Relaxed structures: Co2PtPdSi2

The amount of Cu in Co2PtPdSi2 was varied, by putting it in place of one Co atom (site 2 of 2) in cells of 24 and 12 atoms. In each cell the atoms and the lattice relaxed.

Co2PtPdSi2 (P-4m2), relaxed in PBEsol (Quantum ESPRESSO):
{"group": "P-4m2", "cell": {"a": 3.857, "c": 5.39}, "sites": [["Co", "1c", 0.5, 0.5, 0.5], ["Co", "1d", 0, 0, 0.5], ["Pd", "1b", 0.5, 0.5, 0], ["Pt", "1a", 0, 0, 0], ["Si", "2g", 0, 0.5, 0.7165]]}

Co2PtPdSi2 (P-4m2), relaxed in rSCAN (GPAW):
{"group": "P-4m2", "cell": {"a": 3.878, "c": 5.426}, "sites": [["Co", "1c", 0.5, 0.5, 0.5], ["Co", "1d", 0, 0, 0.5], ["Pd", "1b", 0.5, 0.5, 0], ["Pt", "1a", 0, 0, 0], ["Si", "2g", 0, 0.5, 0.7157]]}

Cu substituting for Co (site 2 of 2) in Co2PtPdSi2 (P-4m2), 12.5% Cu, relaxed in PBE (VASP):
{"group": "I-4m2", "cell": {"a": 7.823, "c": 10.961}, "sites": [["Co", "2c", 0, 0.5, 0.25], ["Co", "4e", 0, 0, 0.2516], ["Co", "8h", 0.2474, 0.2526, 0.75], ["Cu", "2d", 0, 0.5, 0.75], ["Pd", "2a", 0, 0, 0], ["Pd", "2b", 0, 0, 0.5], ["Pd", "4f", 0, 0.5, 0.5027], ["Pt", "8g", 0.2492, 0.2492, 0.5], ["Si", "8i", 0, 0.2405, 0.8621], ["Si", "8i", 0, 0.2505, 0.3581]]}

Cu substituting for Co (site 2 of 2) in Co2PtPdSi2 (P-4m2), 25% Cu, relaxed in PBE (VASP):
{"group": "I-42m", "cell": {"a": 5.549, "c": 10.98}, "sites": [["Co", "2b", 0, 0, 0.5], ["Co", "4c", 0, 0.5, 0], ["Cu", "2a", 0, 0, 0], ["Pd", "4e", 0, 0, 0.2425], ["Pt", "4d", 0, 0.5, 0.25], ["Si", "8i", 0.238, 0.238, 0.3873]]}

Cu substituting for Co (site 2 of 2) in Co2PtPdSi2 (P-4m2), 25% Cu, relaxed in PBEsol (Quantum ESPRESSO):
{"group": "I-42m", "cell": {"a": 5.481, "c": 10.839}, "sites": [["Co", "2b", 0, 0, 0.5], ["Co", "4c", 0, 0.5, 0], ["Cu", "2a", 0, 0, 0], ["Pd", "4e", 0, 0, 0.2427], ["Pt", "4d", 0, 0.5, 0.25], ["Si", "8i", 0.2385, 0.2385, 0.3878]]}

Cu substituting for Co (site 2 of 2) in Co2PtPdSi2 (P-4m2), 25% Cu, relaxed in rSCAN (GPAW):
{"group": "I-42m", "cell": {"a": 5.511, "c": 10.913}, "sites": [["Co", "2b", 0, 0, 0.5], ["Co", "4c", 0, 0.5, 0], ["Cu", "2a", 0, 0, 0], ["Pd", "4e", 0, 0, 0.2427], ["Pt", "4d", 0, 0.5, 0.25], ["Si", "8i", 0.2382, 0.2382, 0.3881]]}
